Relaxed structures: SrHgSn

Films of SrHgSn with (11-20) faces were cut to different thicknesses. Each has the bulk's composition, and bare surfaces. The in-plane lattice was held at the bulk's, and all atoms relaxed.

SrHgSn (P63mc), relaxed in PBEsol:
{"group": "P6_3mc", "cell": {"a": 4.918, "c": 8.003}, "sites": [["Hg", "2b", "1/3", "2/3", 0.1988], ["Sn", "2b", "1/3", "2/3", 0.7864], ["Sr", "2a", 0, 0, 0.0005]]}

The (11-20) surface of SrHgSn (P63mc), 4.9 Å film, relaxed in PBEsol:
12
Lattice="8.5171 0 0 0 8.0053 0 0 0 15.4593" pbc="T T F"
Sr 4.269 0.03 6.499
Sn 7.066 2.346 6.468
Sr 4.248 4.033 6.499
Sn 1.451 6.349 6.467
Hg 1.307 1.512 6.609
Hg 7.21 5.514 6.609
Hg 2.951 5.515 8.85
Hg 5.565 1.511 8.85
Sr 0.011 0.03 8.96
Sn 2.807 2.347 8.992
Sr 8.507 4.033 8.96
Sn 5.71 6.349 8.991

The (11-20) surface of SrHgSn (P63mc), 4.9 Å film, relaxed in r2SCAN:
12
Lattice="8.5375 0 0 0 8.358 0 0 0 15.4593" pbc="T T F"
Sr 4.264 0.029 6.546
Sn 7.065 2.427 6.46
Sr 4.273 4.208 6.547
Sn 1.472 6.606 6.459
Hg 1.298 1.604 6.601
Hg 7.239 5.782 6.6
Sr 8.533 0.029 8.913
Hg 5.566 1.603 8.859
Sr 0.004 4.208 8.913
Hg 2.971 5.783 8.859
Sn 2.797 2.427 9
Sn 5.741 6.606 9

The (11-20) surface of SrHgSn (P63mc), 7.4 Å film, relaxed in PBEsol:
18
Lattice="8.5171 0 0 0 8.0053 0 0 0 17.9179" pbc="T T F"
Sn 7.023 2.485 6.261
Sn 1.494 6.488 6.261
Hg 1.201 1.364 6.511
Hg 7.316 5.366 6.511
Sr 4.623 0.006 6.559
Sr 3.893 4.008 6.559
Sn 2.911 1.609 8.959
Hg 5.861 2.458 8.959
Sr 0.405 3.892 8.959
Sn 5.606 5.612 8.959
Hg 2.656 6.461 8.959
Sr 8.112 7.894 8.959
Sr 4.624 0.005 11.359
Hg 1.2 1.363 11.407
Sr 3.894 4.008 11.359
Hg 7.315 5.367 11.407
Sn 7.023 2.485 11.657
Sn 1.493 6.487 11.657

The (11-20) surface of SrHgSn (P63mc), 9.8 Å film, relaxed in PBEsol:
24
Lattice="8.5171 0 0 0 8.0053 0 0 0 20.3766" pbc="T T F"
Sn 6.991 2.354 6.317
Sn 1.526 6.356 6.317
Hg 1.081 1.25 6.511
Hg 7.437 5.253 6.511
Sr 4.298 0.156 6.561
Sr 4.219 4.158 6.56
Sn 2.819 2.283 8.82
Sn 5.697 6.285 8.82
Hg 5.764 1.77 8.944
Hg 2.753 5.771 8.944
Sr 0.017 3.967 9.1
Sr 8.499 7.97 9.1
Sr 4.276 3.967 11.277
Sr 4.24 7.97 11.277
Hg 1.505 1.769 11.433
Hg 7.011 5.772 11.433
Sn 7.078 2.283 11.556
Sn 1.439 6.286 11.556
Sr 0.039 0.156 13.816
Sr 8.477 4.159 13.816
Hg 5.338 1.25 13.866
Hg 3.177 5.253 13.865
Sn 2.732 2.354 14.06
Sn 5.784 6.356 14.06
